Relaxed structures: VMnB4

One point defect at a time was put into VMnB4: Mn-on-V antisite; Mn vacancy. The perfect cell has 24 atoms. Its lattice was held, and the atoms relaxed.

A neutral Mn vacancy in VMnB4 (Pmmm), 24-atom cell, spin-polarized, relaxed in PBE (GPAW):
{"group": "Immm", "cell": {"a": 5.999, "b": 6.009, "c": 10.318}, "sites": [["B", "8l", 0, 0.2416, 0.1633], ["B", "8l", 0, 0.2491, 0.3336], ["B", "16o", 0.2497, 0.2445, 0.082], ["Mn", "2b", 0, 0.5, 0.5], ["Mn", "2c", 0, 0, 0.5], ["Mn", "2d", 0, 0.5, 0], ["V", "8m", 0.2461, 0, 0.2474]]}
